Relaxed structures: AgIn

In AgIn, every Ag atom was replaced by Li, Sn or Sb. Each began in the structure of AgIn, and the atoms and the lattice relaxed within its symmetry.

AgIn (C2/m), relaxed in PBE+D3(BJ) (VASP):
{"group": "C2/m", "cell": {"a": 5.117, "b": 3.48, "c": 4.897, "beta": 109.78}, "sites": [["Ag", "2a", 0, 0, 0], ["In", "2d", 0, 0.5, 0.5]]}

AgIn (C2/m), relaxed in revPBE (SIESTA):
{"group": "C2/m", "cell": {"a": 5.256, "b": 3.588, "c": 5.048, "beta": 109.56}, "sites": [["Ag", "2a", 0, 0, 0], ["In", "2d", 0, 0.5, 0.5]]}

LiIn (P4/mmm), relaxed in PBEsol (our DFT code) (doubtful: the k-mesh, or the interpolation on it, may be too coarse):
{"group": "P4/mmm", "cell": {"a": 3.394, "c": 3.239}, "sites": [["In", "1d", 0.5, 0.5, 0.5], ["Li", "1a", 0, 0, 0]]}

LiIn (P4/mmm), relaxed in PBE+D3(BJ) (VASP) (doubtful: the k-mesh, or the interpolation on it, may be too coarse):
{"group": "P4/mmm", "cell": {"a": 3.374, "c": 3.228}, "sites": [["In", "1d", 0.5, 0.5, 0.5], ["Li", "1a", 0, 0, 0]]}

LiIn (started in P4/mmm), relaxed in revPBE (SIESTA) (doubtful: the k-mesh, or the interpolation on it, may be too coarse):
{"group": "C2/m", "cell": {"a": 4.954, "b": 4.956, "c": 3.34, "beta": 90.04}, "sites": [["In", "2d", 0, 0.5, 0.5], ["Li", "2a", 0, 0, 0]]}

SnIn (C2/m), relaxed in PBE+D3(BJ) (VASP):
{"group": "C2/m", "cell": {"a": 5.814, "b": 3.385, "c": 5.671, "beta": 108.61}, "sites": [["In", "2d", 0, 0.5, 0.5], ["Sn", "2a", 0, 0, 0]]}

SnIn (C2/m), relaxed in revPBE (SIESTA):
{"group": "C2/m", "cell": {"a": 5.993, "b": 3.504, "c": 5.829, "beta": 107.69}, "sites": [["In", "2d", 0, 0.5, 0.5], ["Sn", "2a", 0, 0, 0]]}

SbIn (C2/m), unstable to distortion according to a learned potential, relaxed in PBEsol (our DFT code):
{"group": "C2/m", "cell": {"a": 5.083, "b": 3.915, "c": 5.273, "beta": 94.64}, "sites": [["In", "2d", 0, 0.5, 0.5], ["Sb", "2a", 0, 0, 0]]}

SbIn (C2/m), unstable to distortion according to a learned potential, relaxed in PBE+D3(BJ) (VASP):
{"group": "C2/m", "cell": {"a": 5.093, "b": 3.93, "c": 5.288, "beta": 94.64}, "sites": [["In", "2d", 0, 0.5, 0.5], ["Sb", "2a", 0, 0, 0]]}

SbIn (C2/m), unstable to distortion according to a learned potential, relaxed in r2SCAN (our DFT code):
{"group": "C2/m", "cell": {"a": 5.11, "b": 3.997, "c": 5.362, "beta": 96.02}, "sites": [["In", "2d", 0, 0.5, 0.5], ["Sb", "2a", 0, 0, 0]]}

SbIn (C2/m), unstable to distortion according to a learned potential, relaxed in revPBE (SIESTA):
{"group": "C2/m", "cell": {"a": 5.223, "b": 4.117, "c": 5.468, "beta": 94.42}, "sites": [["In", "2d", 0, 0.5, 0.5], ["Sb", "2a", 0, 0, 0]]}

SnIn (C2/m), held on the lattice of AgIn, relaxed in PBE+D3(BJ) (VASP):
{"group": "C2/m", "cell": {"a": 5.115, "b": 3.481, "c": 4.896, "beta": 109.76}, "sites": [["In", "2d", 0, 0.5, 0.5], ["Sn", "2a", 0, 0, 0]]}

SnIn (C2/m), held on the lattice of AgIn, relaxed in revPBE (SIESTA):
{"group": "C2/m", "cell": {"a": 5.247, "b": 3.594, "c": 5.043, "beta": 109.47}, "sites": [["In", "2d", 0, 0.5, 0.5], ["Sn", "2a", 0, 0, 0]]}
